Ca2AuP (Cmcm)

Ca2AuP was built from Ca2AuN (Cmcm) by replacing N by P.

We optimised the atoms and lattice with plane-wave r2SCAN in VASP, keeping the symmetry. For comparison we relaxed it with PBEsol (VASP) and the machine-learned potential PET-MAD-S 1.6.

Computing times, on virtual CPUs of a shared Intel Xeon server
Method | k-points | One run
r2SCAN (VASP) | 11×8×11 | 3.2 min on 16 CPUs
PBEsol (VASP) | 11×8×11 | 3.5 min on 4 CPUs
SCAN (VASP) | 11×8×11 | 13 min on 4 CPUs
PET-MAD-S 1.6 | n/a | under 1 s on 1 CPU
One run is the wall time to compute the 8-atom cell from scratch, at fixed geometry with those k-points, plus any analysis of its bands, orbitals and charges, which differs between methods.

A machine-learned potential finds that this structure, once disturbed, distorts and gains at least 11 meV per atom. The formation energy's elemental references include orthorhombic P.

The crystal is orthorhombic (Cmcm). Its primitive cell in JSON:
{"lattice_angstrom": [[4.0797, 0.0, 0.0], [0.0, 0.0, 5.4518], [2.0398, -9.5712, 0.0]], "species": ["P", "P", "Ca", "Ca", "Ca", "Ca", "Au", "Au"], "fractional": [[0.1823, 0.75, 0.6354], [0.8177, 0.25, 0.3646], [0.4179, 0.25, 0.1642], [0.5821, 0.75, 0.8358], [0.2128, 0.25, 0.5743], [0.7872, 0.75, 0.4257], [0.9628, 0.75, 0.0744], [0.0372, 0.25, 0.9256]]}

At 0 K, PET-MAD-S 1.6 finds a vibration that is very soft or unstable.

Formation energy (eV/atom): r2SCAN gives −0.992, PBEsol gives −0.840, PET-MAD-S 1.6 gives −0.996
Volume per atom (Å³): r2SCAN gives 26.61, PBEsol gives 25.55, PET-MAD-S 1.6 gives 26.30

It has no band gap in r2SCAN.